Relaxed structures: WIr

In WIr, every Ir atom was replaced by Al, Ru or Rh. Each began in the structure of WIr, and the atoms and the lattice relaxed within its symmetry.

WAl (Pmma), unstable to distortion according to a learned potential, relaxed in r2SCAN:
{"group": "Pmma", "cell": {"a": 4.564, "b": 2.704, "c": 4.948}, "sites": [["Al", "2f", 0.25, 0.5, 0.3516], ["W", "2e", 0.25, 0, 0.8529]]}

WAl (Pmma), unstable to distortion according to a learned potential, relaxed in PBEsol:
{"group": "Pmma", "cell": {"a": 4.558, "b": 2.698, "c": 4.921}, "sites": [["Al", "2f", 0.25, 0.5, 0.3492], ["W", "2e", 0.25, 0, 0.8515]]}

WAl (Pmma), unstable to distortion according to a learned potential, relaxed in r2SCAN+D3(BJ):
{"group": "Pmma", "cell": {"a": 4.545, "b": 2.694, "c": 4.924}, "sites": [["Al", "2f", 0.25, 0.5, 0.3516], ["W", "2e", 0.25, 0, 0.8524]]}

WRu (Pmma), relaxed in r2SCAN+D3(BJ):
{"group": "Pmma", "cell": {"a": 4.387, "b": 2.817, "c": 4.713}, "sites": [["Ru", "2f", 0.25, 0.5, 0.3119], ["W", "2e", 0.25, 0, 0.8117]]}

WRh (Pmma), relaxed in r2SCAN+D3(BJ):
{"group": "Pmma", "cell": {"a": 4.408, "b": 2.732, "c": 4.8}, "sites": [["Rh", "2f", 0.25, 0.5, 0.3263], ["W", "2e", 0.25, 0, 0.8276]]}

WAl (Pmma), held on the lattice of WIr, relaxed in r2SCAN:
{"group": "Pmma", "cell": {"a": 4.452, "b": 2.769, "c": 4.826}, "sites": [["Al", "2f", 0.25, 0.5, 0.3475], ["W", "2e", 0.25, 0, 0.8488]]}

WAl (Pmma), held on the lattice of WIr, relaxed in PBEsol:
{"group": "Pmma", "cell": {"a": 4.436, "b": 2.759, "c": 4.808}, "sites": [["Al", "2f", 0.25, 0.5, 0.3455], ["W", "2e", 0.25, 0, 0.8475]]}

WAl (Pmma), held on the lattice of WIr, relaxed in r2SCAN+D3(BJ):
{"group": "Pmma", "cell": {"a": 4.438, "b": 2.759, "c": 4.809}, "sites": [["Al", "2f", 0.25, 0.5, 0.3474], ["W", "2e", 0.25, 0, 0.8483]]}
